Relaxed structures: Hf2TaRu

Films of Hf2TaRu with (110) faces were cut to different thicknesses. Each has the bulk's composition, and bare surfaces. The in-plane lattice was held at the bulk's, and all atoms relaxed.

Hf2TaRu (P4/mmm), relaxed in PBEsol:
{"group": "P4/mmm", "cell": {"a": 3.2, "c": 7.01}, "sites": [["Hf", "2g", 0, 0, 0.271], ["Ru", "1d", 0.5, 0.5, 0.5], ["Ta", "1c", 0.5, 0.5, 0]]}

Hf2TaRu (P4/mmm), relaxed in r2SCAN+SOC:
{"group": "P4/mmm", "cell": {"a": 3.219, "c": 7.098}, "sites": [["Hf", "2g", 0, 0, 0.2727], ["Ru", "1d", 0.5, 0.5, 0.5], ["Ta", "1c", 0.5, 0.5, 0]]}

The (110) surface of Hf2TaRu (P4/mmm), 4.5 Å film, relaxed in r2SCAN:
8
Lattice="7.0996 0 0 0 4.5535 0 0 0 15.2662" pbc="T T F"
Hf 2.02 2.277 6.46
Hf 5.08 2.277 6.46
Ru 3.55 0 6.653
Ta 0 0 6.861
Ta 0 2.277 8.405
Ru 3.55 2.277 8.614
Hf 2.02 0 8.806
Hf 5.08 0 8.806

The (110) surface of Hf2TaRu (P4/mmm), 4.5 Å film, relaxed in PBEsol:
8
Lattice="7.0111 0 0 0 4.5255 0 0 0 15.2662" pbc="T T F"
Hf 1.981 2.263 6.45
Hf 5.031 2.263 6.45
Ru 3.506 0 6.67
Ta 0 0 6.861
Ta 0 2.263 8.405
Ru 3.506 2.263 8.596
Hf 1.981 0 8.816
Hf 5.031 0 8.816

The (110) surface of Hf2TaRu (P4/mmm), 6.8 Å film, relaxed in r2SCAN:
12
Lattice="7.0996 0 0 0 4.5535 0 0 0 17.5323" pbc="T T F"
Hf 1.965 2.277 6.48
Hf 5.134 2.277 6.48
Ru 3.55 0 6.595
Ta 0 0 6.87
Hf 2.032 0 8.766
Hf 5.067 0 8.766
Ta 0 2.277 8.766
Ru 3.55 2.277 8.766
Ta 0 0 10.662
Ru 3.55 0 10.938
Hf 1.965 2.277 11.052
Hf 5.134 2.277 11.052

The (110) surface of Hf2TaRu (P4/mmm), 6.8 Å film, relaxed in PBEsol:
12
Lattice="7.0111 0 0 0 4.5255 0 0 0 17.5323" pbc="T T F"
Hf 1.93 2.263 6.483
Hf 5.081 2.263 6.483
Ru 3.506 0 6.615
Ta 0 0 6.848
Hf 1.987 0 8.766
Hf 5.024 0 8.766
Ta 0 2.263 8.766
Ru 3.506 2.263 8.766
Ta 0 0 10.684
Ru 3.506 0 10.917
Hf 1.93 2.263 11.049
Hf 5.081 2.263 11.049

The (110) surface of Hf2TaRu (P4/mmm), 9.1 Å film, relaxed in r2SCAN:
16
Lattice="7.0996 0 0 0 4.5535 0 0 0 19.7985" pbc="T T F"
Hf 2.013 2.277 6.475
Hf 5.086 2.277 6.475
Ru 3.55 0 6.627
Ta 0 0 6.76
Ta 0 2.277 8.645
Ru 3.55 2.277 8.729
Hf 1.927 0 8.773
Hf 5.173 0 8.773
Hf 1.927 2.277 11.025
Hf 5.173 2.277 11.025
Ru 3.55 0 11.07
Ta 0 0 11.153
Ta 0 2.277 13.038
Ru 3.55 2.277 13.172
Hf 2.013 0 13.323
Hf 5.086 0 13.323

The (110) surface of Hf2TaRu (P4/mmm), 9.1 Å film, relaxed in PBEsol:
16
Lattice="7.0111 0 0 0 4.5255 0 0 0 19.7985" pbc="T T F"
Hf 1.97 2.263 6.49
Hf 5.041 2.263 6.49
Ru 3.506 0 6.648
Ta 0 0 6.774
Ta 0 2.263 8.649
Ru 3.506 2.263 8.733
Hf 1.895 0 8.784
Hf 5.116 0 8.784
Hf 1.895 2.263 11.015
Hf 5.116 2.263 11.015
Ta 0 0 11.149
Ru 3.506 0 11.065
Ta 0 2.263 13.025
Ru 3.506 2.263 13.15
Hf 1.97 0 13.309
Hf 5.041 0 13.309

The (110) surface of Hf2TaRu (P4/mmm), 11.3 Å film, relaxed in r2SCAN:
20
Lattice="7.0996 0 0 0 4.5535 0 0 0 22.0646" pbc="T T F"
Hf 2.005 2.277 6.452
Hf 5.094 2.277 6.452
Ru 3.55 0 6.617
Ta 0 0 6.785
Ta 0 2.277 8.617
Ru 3.55 2.277 8.732
Hf 1.965 0 8.771
Hf 5.135 0 8.771
Ta 0 0 11.032
Ru 3.55 0 11.032
Hf 1.879 2.277 11.032
Hf 5.221 2.277 11.032
Hf 1.965 0 13.293
Hf 5.135 0 13.293
Ru 3.55 2.277 13.333
Ta 0 2.277 13.448
Ta 0 0 15.28
Ru 3.55 0 15.448
Hf 2.005 2.277 15.612
Hf 5.094 2.277 15.612

The (110) surface of Hf2TaRu (P4/mmm), 11.3 Å film, relaxed in PBEsol:
20
Lattice="7.0111 0 0 0 4.5255 0 0 0 22.0646" pbc="T T F"
Hf 1.965 2.263 6.48
Hf 5.046 2.263 6.48
Ru 3.506 0 6.644
Ta 0 0 6.793
Ta 0 2.263 8.644
Ru 3.506 2.263 8.743
Hf 1.927 0 8.787
Hf 5.084 0 8.787
Ta 0 0 11.032
Ru 3.506 0 11.032
Hf 1.849 2.263 11.032
Hf 5.162 2.263 11.032
Hf 1.927 0 13.277
Hf 5.084 0 13.277
Ru 3.506 2.263 13.321
Ta 0 2.263 13.42
Ta 0 0 15.271
Ru 3.506 0 15.42
Hf 1.965 2.263 15.585
Hf 5.046 2.263 15.585

The (110) surface of Hf2TaRu (P4/mmm), 11.3 Å film, relaxed in r2SCAN+SOC:
20
Lattice="7.0977 0 0 0 4.5518 0 0 0 22.0646" pbc="T T F"
Hf 2.006 2.276 6.454
Hf 5.092 2.276 6.454
Ru 3.549 0 6.618
Ta 0 0 6.783
Ta 0 2.276 8.623
Ru 3.549 2.276 8.733
Hf 1.964 0 8.772
Hf 5.134 0 8.772
Ta 0 0 11.032
Ru 3.549 0 11.032
Hf 1.881 2.276 11.032
Hf 5.216 2.276 11.032
Hf 1.964 0 13.292
Hf 5.134 0 13.292
Ru 3.549 2.276 13.332
Ta 0 2.276 13.442
Ta 0 0 15.282
Ru 3.549 0 15.447
Hf 2.006 2.276 15.61
Hf 5.092 2.276 15.61
